Relaxed structures: MnZn

One point defect at a time was put into MnZn: Mn vacancy; Zn-on-Mn antisite; Mn-on-Zn antisite. The perfect cell has 32 atoms. Its lattice was held, and the atoms relaxed.

A neutral Mn vacancy in MnZn (Pm-3m), 32-atom cell, spin-polarized, relaxed in PBEsol (Quantum ESPRESSO):
{"group": "Fm-3m", "cell": {"a": 11.745}, "sites": [["Mn", "4b", 0, 0, 0.5], ["Mn", "8c", 0.25, 0.25, 0.25], ["Mn", "24d", 0, 0.25, 0.25], ["Mn", "24e", 0, 0, 0.2551], ["Zn", "32f", 0.1185, 0.1185, 0.1185], ["Zn", "32f", 0.126, 0.126, 0.374]]}

A neutral Zn-on-Mn antisite in MnZn (Pm-3m), 32-atom cell, spin-polarized, relaxed in PBEsol (Quantum ESPRESSO):
{"group": "Fm-3m", "cell": {"a": 11.745}, "sites": [["Mn", "4b", 0, 0, 0.5], ["Mn", "8c", 0.25, 0.25, 0.25], ["Mn", "24d", 0, 0.25, 0.25], ["Mn", "24e", 0, 0, 0.2486], ["Zn", "4a", 0, 0, 0], ["Zn", "32f", 0.1247, 0.1247, 0.3753], ["Zn", "32f", 0.1258, 0.1258, 0.1258]]}

A neutral Mn-on-Zn antisite in MnZn (Pm-3m), 32-atom cell, spin-polarized, relaxed in PBEsol (Quantum ESPRESSO):
{"group": "Fm-3m", "cell": {"a": 11.745}, "sites": [["Mn", "4a", 0, 0, 0], ["Mn", "32f", 0.1227, 0.1227, 0.1227], ["Mn", "32f", 0.1248, 0.1248, 0.3752], ["Zn", "4b", 0, 0, 0.5], ["Zn", "8c", 0.25, 0.25, 0.25], ["Zn", "24d", 0, 0.25, 0.25], ["Zn", "24e", 0, 0, 0.2483]]}
